Relaxed structures: Si3N4

Biaxial strain was applied to Si3N4 in the (0001) plane. Positive strain is tensile. The atoms and the rest of the lattice relaxed, so that the only stress is the imposed one.

Si3N4 (P31c), -0.75% biaxial strain in the (0001) plane, relaxed in PBEsol (VASP):
{"group": "P31c", "cell": {"a": 7.715, "c": 5.66}, "sites": [["N", "2a", 0, 0, 0.4897], ["N", "2b", "1/3", "2/3", 0.1388], ["N", "6c", 0.0022, 0.3184, 0.2358], ["N", "6c", 0.0453, 0.6558, 0.4684], ["Si", "6c", 0.0817, 0.5711, 0.1963], ["Si", "6c", 0.085, 0.2537, 0.4887]]}

Si3N4 (P31c), -1.5% biaxial strain in the (0001) plane, relaxed in PBEsol (VASP):
{"group": "P31c", "cell": {"a": 7.657, "c": 5.686}, "sites": [["N", "2a", 0, 0, 0.4897], ["N", "2b", "1/3", "2/3", 0.138], ["N", "6c", 0.0004, 0.3178, 0.2365], ["N", "6c", 0.0453, 0.6559, 0.468], ["Si", "6c", 0.0809, 0.5716, 0.1965], ["Si", "6c", 0.0839, 0.254, 0.4885]]}

Si3N4 (P31c), -2.25% biaxial strain in the (0001) plane, relaxed in PBEsol (VASP):
{"group": "P31c", "cell": {"a": 7.599, "c": 5.714}, "sites": [["N", "2a", 0, 0, 0.0102], ["N", "2b", "1/3", "2/3", 0.8629], ["N", "6c", 0.0014, 0.6829, 0.2629], ["N", "6c", 0.0455, 0.3895, 0.5325], ["Si", "6c", 0.08, 0.508, 0.8032], ["Si", "6c", 0.0828, 0.8285, 0.5117]]}

Si3N4 (P31c), -2.25% biaxial strain in the (0001) plane, other dimensions held, relaxed in PBEsol (VASP):
{"group": "P31c", "cell": {"a": 7.599, "c": 5.635}, "sites": [["N", "2a", 0, 0, 0.0084], ["N", "2b", "1/3", "2/3", 0.867], ["N", "6c", 0.0021, 0.6824, 0.2613], ["N", "6c", 0.0456, 0.3891, 0.5331], ["Si", "6c", 0.0808, 0.509, 0.8047], ["Si", "6c", 0.0835, 0.8294, 0.5104]]}
